Relaxed structures: CaF2

Biaxial strain was applied to CaF2 in the (001) plane. Positive strain is tensile. The atoms and the rest of the lattice relaxed, so that the only stress is the imposed one.

CaF2 (Fm-3m), relaxed in PBEsol (VASP):
{"group": "Fm-3m", "cell": {"a": 5.427}, "sites": [["Ca", "4a", 0, 0, 0], ["F", "8c", 0.25, 0.25, 0.25]]}

CaF2 (Fm-3m), -0.5% biaxial strain in the (001) plane, relaxed in PBEsol (VASP):
{"group": "I4/mmm", "cell": {"a": 3.818, "c": 5.442}, "sites": [["Ca", "2a", 0, 0, 0], ["F", "4d", 0, 0.5, 0.25]]}

CaF2 (Fm-3m), -0.5% biaxial strain in the (001) plane, relaxed in PBE (Quantum ESPRESSO):
{"group": "I4/mmm", "cell": {"a": 3.873, "c": 5.519}, "sites": [["Ca", "2a", 0, 0, 0], ["F", "4d", 0, 0.5, 0.25]]}

CaF2 (Fm-3m), -1% biaxial strain in the (001) plane, relaxed in PBEsol (VASP):
{"group": "I4/mmm", "cell": {"a": 3.799, "c": 5.459}, "sites": [["Ca", "2a", 0, 0, 0], ["F", "4d", 0, 0.5, 0.25]]}

CaF2 (Fm-3m), -1% biaxial strain in the (001) plane, relaxed in PBE (Quantum ESPRESSO):
{"group": "I4/mmm", "cell": {"a": 3.853, "c": 5.533}, "sites": [["Ca", "2a", 0, 0, 0], ["F", "4d", 0, 0.5, 0.25]]}

CaF2 (Fm-3m), -1.5% biaxial strain in the (001) plane, relaxed in PBEsol (VASP):
{"group": "I4/mmm", "cell": {"a": 3.78, "c": 5.476}, "sites": [["Ca", "2a", 0, 0, 0], ["F", "4d", 0, 0.5, 0.25]]}

CaF2 (Fm-3m), -1.5% biaxial strain in the (001) plane, relaxed in PBE (Quantum ESPRESSO):
{"group": "I4/mmm", "cell": {"a": 3.834, "c": 5.548}, "sites": [["Ca", "2a", 0, 0, 0], ["F", "4d", 0, 0.5, 0.25]]}

CaF2 (Fm-3m), -1.5% biaxial strain in the (001) plane, other dimensions held, relaxed in PBEsol (VASP):
{"group": "I4/mmm", "cell": {"a": 3.78, "c": 5.427}, "sites": [["Ca", "2a", 0, 0, 0], ["F", "4d", 0, 0.5, 0.25]]}

CaF2 (Fm-3m), -1.5% biaxial strain in the (001) plane, other dimensions held, relaxed in PBE (Quantum ESPRESSO):
{"group": "I4/mmm", "cell": {"a": 3.834, "c": 5.505}, "sites": [["Ca", "2a", 0, 0, 0], ["F", "4d", 0, 0.5, 0.25]]}
